Relaxed structures: BaCd2P2

Films of BaCd2P2 with (11-20) faces were cut to different thicknesses. Each has the bulk's composition, and bare surfaces. Indices refer to the conventional cell of the ordered crystal (P-3m1). The in-plane lattice was held at the bulk's, and all atoms relaxed.

The (11-20) surface of BaCd2P2 (P-3m1), 4.5 Å film, relaxed in r2SCAN (VASP):
10
Lattice="7.6002 0 0 0 7.6661 0 0 0 15.2255" pbc="T T F"
P 5.603 1.254 6.503
P 1.997 6.413 6.503
Ba 0 3.833 6.556
Cd 2.882 1.117 6.831
Cd 4.718 6.549 6.831
Cd 4.718 2.716 8.395
Cd 2.882 4.95 8.395
Ba 0 0 8.67
P 1.997 2.579 8.722
P 5.603 5.087 8.722

The (11-20) surface of BaCd2P2 (P-3m1), 4.5 Å film, relaxed in PBE (GPAW):
10
Lattice="7.6105 0 0 0 7.7019 0 0 0 15.2255" pbc="T T F"
P 5.611 1.26 6.488
P 2 6.441 6.488
Ba 0 3.851 6.57
Cd 2.88 1.126 6.825
Cd 4.73 6.576 6.825
Cd 4.73 2.725 8.401
Cd 2.88 4.977 8.401
Ba 0 0 8.655
P 2 2.59 8.738
P 5.611 5.111 8.738

The (11-20) surface of BaCd2P2 (P-3m1), 6.7 Å film, relaxed in r2SCAN (VASP):
15
Lattice="7.6002 0 0 0 7.6661 0 0 0 17.451" pbc="T T F"
P 5.473 1.304 6.448
Ba 0 3.833 6.383
P 2.127 6.362 6.448
Cd 2.92 1.15 6.885
Cd 4.68 6.517 6.885
Ba 0 0 8.726
Cd 5.04 2.503 8.726
P 1.814 2.664 8.726
P 5.786 5.002 8.726
Cd 2.56 5.163 8.726
Cd 2.92 1.15 10.566
Cd 4.68 6.517 10.566
P 5.473 1.304 11.003
P 2.127 6.362 11.003
Ba 0 3.833 11.068

The (11-20) surface of BaCd2P2 (P-3m1), 6.7 Å film, relaxed in PBE (GPAW):
15
Lattice="7.6105 0 0 0 7.7019 0 0 0 17.451" pbc="T T F"
P 5.478 1.311 6.427
Ba 0 3.851 6.391
P 2.132 6.391 6.427
Cd 2.918 1.156 6.868
Cd 4.693 6.546 6.868
Ba 0 0 8.726
Cd 5.051 2.503 8.726
P 1.813 2.682 8.726
P 5.797 5.02 8.726
Cd 2.559 5.199 8.726
Cd 2.918 1.156 10.583
Cd 4.693 6.546 10.583
P 5.478 1.311 11.024
P 2.132 6.391 11.024
Ba 0 3.851 11.06

The (11-20) surface of BaCd2P2 (P-3m1), 8.9 Å film, relaxed in r2SCAN (VASP):
20
Lattice="7.6002 0 0 0 7.6661 0 0 0 19.6765" pbc="T T F"
P 5.484 1.318 6.491
Ba 0 3.833 6.484
P 2.117 6.348 6.491
Cd 2.917 1.137 6.842
Cd 4.683 6.529 6.842
Ba 0 0 8.585
P 1.951 2.623 8.717
P 5.649 5.043 8.717
Cd 4.874 2.529 8.752
Cd 2.726 5.138 8.752
Cd 2.726 1.305 10.925
Cd 4.874 6.362 10.925
P 5.649 1.21 10.959
P 1.951 6.456 10.959
Ba 0 3.833 11.091
Cd 4.683 2.696 12.835
Cd 2.917 4.97 12.835
Ba 0 0 13.193
P 2.117 2.515 13.186
P 5.484 5.151 13.186

The (11-20) surface of BaCd2P2 (P-3m1), 8.9 Å film, relaxed in PBE (GPAW):
20
Lattice="7.6105 0 0 0 7.7019 0 0 0 19.6765" pbc="T T F"
P 5.489 1.325 6.464
Ba 0 3.851 6.492
P 2.121 6.377 6.464
Cd 2.913 1.145 6.816
Cd 4.697 6.557 6.816
Ba 0 0 8.578
Cd 4.882 2.536 8.74
P 1.953 2.636 8.714
P 5.658 5.066 8.714
Cd 2.728 5.166 8.74
Cd 2.728 1.315 10.937
Cd 4.882 6.387 10.937
P 5.658 1.215 10.963
P 1.953 6.487 10.963
Ba 0 3.851 11.099
Cd 4.697 2.706 12.86
Cd 2.913 4.996 12.86
Ba 0 0 13.185
P 2.121 2.526 13.212
P 5.489 5.176 13.212
